Relaxed structures: Mg5ZnO6

In Mg5ZnO6, one Zn atom in 4 was replaced by Al, Cu or Sb. All runs used one cell of 48 atoms, in which the atoms and the lattice relaxed.

Al substituting for Zn in Mg5ZnO6 (P2/m), 1 in 4, relaxed in PBE (VASP):
{"group": "C2/m", "cell": {"a": 10.463, "b": 12.096, "c": 9.059, "beta": 125.27}, "sites": [["Al", "2a", 0, 0, 0], ["Mg", "4i", 0.0018, 0, 0.3368], ["Mg", "4i", 0.0031, 0.5, 0.337], ["Mg", "8j", 0.0017, 0.2502, 0.3366], ["Mg", "8j", 0.2485, 0.3756, 0.3313], ["Mg", "8j", 0.2496, 0.3746, 0.0003], ["Mg", "8j", 0.2496, 0.1254, 0.3325], ["O", "4f", 0.25, 0.25, 0.5], ["O", "4h", 0, 0.1255, 0.5], ["O", "4h", 0, 0.3769, 0.5], ["O", "4i", 0.2336, 0, 0.1557], ["O", "4i", 0.2448, 0, 0.8299], ["O", "4i", 0.2492, 0, 0.4992], ["O", "8j", 0.001, 0.1149, 0.1592], ["O", "8j", 0.0011, 0.3746, 0.8248], ["O", "8j", 0.2434, 0.2492, 0.8292], ["Zn", "2b", 0, 0.5, 0], ["Zn", "4g", 0, 0.2532, 0]]}

Cu substituting for Zn in Mg5ZnO6 (P2/m), 1 in 4, spin-polarized, relaxed in PBE (VASP):
{"group": "C2/m", "cell": {"a": 10.404, "b": 12.093, "c": 8.987, "beta": 124.81}, "sites": [["Cu", "2a", 0, 0, 0], ["Mg", "4i", 0.1657, 0, 0.6637], ["Mg", "4i", 0.1659, 0.5, 0.6649], ["Mg", "8j", 0.0835, 0.375, 0.3324], ["Mg", "8j", 0.0851, 0.1253, 0.3313], ["Mg", "8j", 0.1647, 0.2493, 0.6637], ["Mg", "8j", 0.2499, 0.3746, 0.998], ["O", "4f", 0.25, 0.25, 0.5], ["O", "4h", 0, 0.1237, 0.5], ["O", "4h", 0, 0.3747, 0.5], ["O", "4i", 0.0804, 0, 0.838], ["O", "4i", 0.0838, 0.5, 0.8312], ["O", "4i", 0.2499, 0, 0.4996], ["O", "8j", 0.0831, 0.2496, 0.8313], ["O", "8j", 0.1735, 0.376, 0.1719], ["O", "8j", 0.1754, 0.1274, 0.1749], ["Zn", "2b", 0, 0.5, 0], ["Zn", "4g", 0, 0.2486, 0]]}

Sb substituting for Zn in Mg5ZnO6 (P2/m), 1 in 4, relaxed in PBE (VASP):
{"group": "C2/m", "cell": {"a": 10.582, "b": 12.189, "c": 9.15, "beta": 124.86}, "sites": [["Mg", "4i", 0.1583, 0.5, 0.6572], ["Mg", "4i", 0.167, 0, 0.6625], ["Mg", "8j", 0.0838, 0.375, 0.3317], ["Mg", "8j", 0.0865, 0.1277, 0.3392], ["Mg", "8j", 0.163, 0.2494, 0.6621], ["Mg", "8j", 0.2432, 0.3727, 0.9992], ["O", "4f", 0.25, 0.25, 0.5], ["O", "4h", 0, 0.1257, 0.5], ["O", "4h", 0, 0.3748, 0.5], ["O", "4i", 0.0833, 0.5, 0.8317], ["O", "4i", 0.0876, 0, 0.8237], ["O", "4i", 0.2496, 0, 0.5006], ["O", "8j", 0.0829, 0.2484, 0.8315], ["O", "8j", 0.1733, 0.3744, 0.1745], ["O", "8j", 0.1865, 0.1264, 0.1859], ["Sb", "2a", 0, 0, 0], ["Zn", "2b", 0, 0.5, 0], ["Zn", "4g", 0, 0.2545, 0]]}
